Relaxed structures: CrS2

Sheets with different numbers of (0001) layers were taken from layered CrS2, stacked as in the bulk. Each sheet stands free in vacuum, and its atoms and in-plane lattice relaxed.

CrS2 (R3m), relaxed in r2SCAN+D3(BJ) (our DFT code):
{"group": "R3m", "cell": {"a": 3.03, "c": 18.16}, "sites": [["Cr", "3a", 0, 0, 0], ["S", "3a", 0, 0, 0.5866], ["S", "3a", 0, 0, 0.7467]]}

CrS2 (R3m), relaxed in HSE06+D3 (VASP):
{"group": "R3m", "cell": {"a": 2.978, "c": 18.515}, "sites": [["Cr", "3a", 0, 0, 0], ["S", "3a", 0, 0, 0.5885], ["S", "3a", 0, 0, 0.7448]]}

A sheet of CrS2 (R3m), 1 layer, relaxed in r2SCAN+D3(BJ) (our DFT code):
3
Lattice="3.0298 0 0 -1.5149 2.6239 0 0 0 15.9538" pbc="T T F"
S 0 1.749 6.52
Cr 0 0 7.977
S 0 1.749 9.433

A sheet of CrS2 (R3m), 1 layer, relaxed in rVV10 (our DFT code):
3
Lattice="3.074 0 0 -1.537 2.6621 0 0 0 15.9538" pbc="T T F"
S 0 1.775 6.497
Cr 0 0 7.977
S 0 1.775 9.456

A sheet of CrS2 (R3m), 1 layer, relaxed in LDA (GPAW):
3
Lattice="2.9654 0 0 -1.4827 2.5681 0 0 0 15.9538" pbc="T T F"
S 0 1.712 6.519
Cr 0 0 7.977
S 0 1.712 9.434

A sheet of CrS2 (R3m), 1 layer, relaxed in HSE06+D3 (VASP):
3
Lattice="2.9771 0 0 -1.4886 2.5782 0 0 0 15.9538" pbc="T T F"
S 0 1.719 6.527
Cr 0 0 7.977
S 0 1.719 9.427

A sheet of CrS2 (R3m), 2 layers, relaxed in r2SCAN+D3(BJ) (our DFT code):
6
Lattice="3.0304 0 0 -1.5152 2.6244 0 0 0 22.0314" pbc="T T F"
S 0 1.75 6.523
Cr 0 0 7.978
S 0 1.75 9.433
S 0 0 12.598
Cr 1.515 0.875 14.052
S 0 0 15.509

A sheet of CrS2 (R3m), 2 layers, relaxed in rVV10 (our DFT code):
6
Lattice="3.0772 0 0 -1.5386 2.6649 0 0 0 22.0314" pbc="T T F"
S 0 1.777 6.486
Cr 0 0 7.964
S 0 1.777 9.443
S 0 0 12.589
Cr 1.539 0.888 14.066
S 0 0 15.546

A sheet of CrS2 (R3m), 2 layers, relaxed in LDA (GPAW):
6
Lattice="2.9697 0 0 -1.4849 2.5718 0 0 0 22.0314" pbc="T T F"
S 0 1.715 6.597
Cr 0 0 8.052
S 0 1.715 9.509
S 0 0 12.522
Cr 1.485 0.857 13.978
S 0 0 15.435

A sheet of CrS2 (R3m), 2 layers, relaxed in HSE06+D3 (VASP):
6
Lattice="2.9805 0 0 -1.4902 2.5812 0 0 0 22.0314" pbc="T T F"
S 0 1.721 6.453
Cr 0 0 7.901
S 0 1.721 9.348
S 0 0 12.683
Cr 1.49 0.86 14.13
S 0 0 15.579

A sheet of CrS2 (R3m), 3 layers, relaxed in r2SCAN+D3(BJ) (our DFT code):
9
Lattice="3.0302 0 0 -1.5151 2.6242 0 0 0 28.109" pbc="T T F"
S 0 1.749 6.525
Cr 0 0 7.981
S 0 1.749 9.436
S 0 0 12.6
Cr 1.515 0.875 14.054
S 0 0 15.509
S 1.515 0.875 18.673
Cr 0 1.749 20.127
S 1.515 0.875 21.583

A sheet of CrS2 (R3m), 3 layers, relaxed in rVV10 (our DFT code):
9
Lattice="3.0783 0 0 -1.5392 2.6659 0 0 0 28.109" pbc="T T F"
S 0 1.777 6.484
Cr 0 0 7.962
S 0 1.777 9.44
S 0 0 12.577
Cr 1.539 0.889 14.054
S 0 0 15.532
S 1.539 0.889 18.669
Cr 0 1.777 20.146
S 1.539 0.889 21.625

A sheet of CrS2 (R3m), 3 layers, relaxed in LDA (GPAW):
9
Lattice="2.9711 0 0 -1.4856 2.5731 0 0 0 28.109" pbc="T T F"
S 0 1.715 6.668
Cr 0 0 8.123
S 0 1.715 9.581
S 0 0 12.598
Cr 1.486 0.858 14.053
S 0 0 15.511
S 1.486 0.858 18.529
Cr 0 1.715 19.985
S 1.486 0.858 21.441

A sheet of CrS2 (R3m), 3 layers, relaxed in HSE06+D3 (VASP):
9
Lattice="2.9784 0 0 -1.4892 2.5794 0 0 0 28.109" pbc="T T F"
S 0 1.72 6.377
Cr 0 0 7.826
S 0 1.72 9.274
S 0 0 12.606
Cr 1.489 0.86 14.053
S 0 0 15.501
S 1.489 0.86 18.835
Cr 0 1.72 20.283
S 1.489 0.86 21.732

A sheet of CrS2 (R3m), 4 layers, relaxed in r2SCAN+D3(BJ) (our DFT code):
12
Lattice="3.0304 0 0 -1.5152 2.6244 0 0 0 34.1866" pbc="T T F"
S 0 1.75 6.531
Cr 0 0 7.987
S 0 1.75 9.442
S 0 0 12.605
Cr 1.515 0.875 14.058
S 0 0 15.513
S 1.515 0.875 18.674
Cr 0 1.75 20.127
S 1.515 0.875 21.582
S 0 1.75 24.745
Cr 0 0 26.2
S 0 1.75 27.655

A sheet of CrS2 (R3m), 4 layers, relaxed in rVV10 (our DFT code):
12
Lattice="3.0791 0 0 -1.5395 2.6665 0 0 0 34.1866" pbc="T T F"
S 0 1.778 6.482
Cr 0 0 7.96
S 0 1.778 9.438
S 0 0 12.573
Cr 1.54 0.889 14.05
S 0 0 15.528
S 1.54 0.889 18.659
Cr 0 1.778 20.135
S 1.54 0.889 21.614
S 0 1.778 24.749
Cr 0 0 26.226
S 0 1.778 27.705

A sheet of CrS2 (R3m), 4 layers, relaxed in LDA (GPAW):
12
Lattice="2.9719 0 0 -1.486 2.5738 0 0 0 34.1866" pbc="T T F"
S 0 1.716 6.745
Cr 0 0 8.2
S 0 1.716 9.657
S 0 0 12.672
Cr 1.486 0.858 14.127
S 0 0 15.584
S 1.486 0.858 18.603
Cr 0 1.716 20.058
S 1.486 0.858 21.515
S 0 1.716 24.529
Cr 0 0 25.985
S 0 1.716 27.441
